Relaxed structures: YScCu2O4

In YScCu2O4, every Y atom was replaced by La or Lu. Each began in the structure of YScCu2O4, and the atoms and the lattice relaxed within its symmetry.

YScCu2O4 (P-3m1), relaxed in r2SCAN+D3(BJ):
{"group": "P-3m1", "cell": {"a": 3.365, "c": 11.332}, "sites": [["Cu", "2d", "1/3", "2/3", 0.257], ["O", "2d", "1/3", "2/3", 0.0971], ["O", "2d", "1/3", "2/3", 0.4164], ["Sc", "1b", 0, 0, 0.5], ["Y", "1a", 0, 0, 0]]}

LaScCu2O4 (P-3m1), relaxed in PBEsol:
{"group": "P-3m1", "cell": {"a": 3.534, "c": 11.266}, "sites": [["Cu", "2d", "1/3", "2/3", 0.2641], ["La", "1a", 0, 0, 0], ["O", "2d", "1/3", "2/3", 0.1046], ["O", "2d", "1/3", "2/3", 0.4232], ["Sc", "1b", 0, 0, 0.5]]}

LuScCu2O4 (P-3m1), relaxed in PBEsol:
{"group": "P-3m1", "cell": {"a": 3.312, "c": 11.305}, "sites": [["Cu", "2d", "1/3", "2/3", 0.2553], ["Lu", "1a", 0, 0, 0], ["O", "2d", "1/3", "2/3", 0.095], ["O", "2d", "1/3", "2/3", 0.4149], ["Sc", "1b", 0, 0, 0.5]]}

LuScCu2O4 (P-3m1), relaxed in r2SCAN+D3(BJ):
{"group": "P-3m1", "cell": {"a": 3.308, "c": 11.358}, "sites": [["Cu", "2d", "1/3", "2/3", 0.2552], ["Lu", "1a", 0, 0, 0], ["O", "2d", "1/3", "2/3", 0.0952], ["O", "2d", "1/3", "2/3", 0.4145], ["Sc", "1b", 0, 0, 0.5]]}

LaScCu2O4 (P-3m1), held on the lattice of YScCu2O4, relaxed in r2SCAN:
{"group": "P-3m1", "cell": {"a": 3.381, "c": 11.348}, "sites": [["Cu", "2d", "1/3", "2/3", 0.2658], ["La", "1a", 0, 0, 0], ["O", "2d", "1/3", "2/3", 0.11], ["O", "2d", "1/3", "2/3", 0.4218], ["Sc", "1b", 0, 0, 0.5]]}

LaScCu2O4 (P-3m1), held on the lattice of YScCu2O4, relaxed in PBEsol:
{"group": "P-3m1", "cell": {"a": 3.366, "c": 11.271}, "sites": [["Cu", "2d", "1/3", "2/3", 0.2657], ["La", "1a", 0, 0, 0], ["O", "2d", "1/3", "2/3", 0.1095], ["O", "2d", "1/3", "2/3", 0.4222], ["Sc", "1b", 0, 0, 0.5]]}
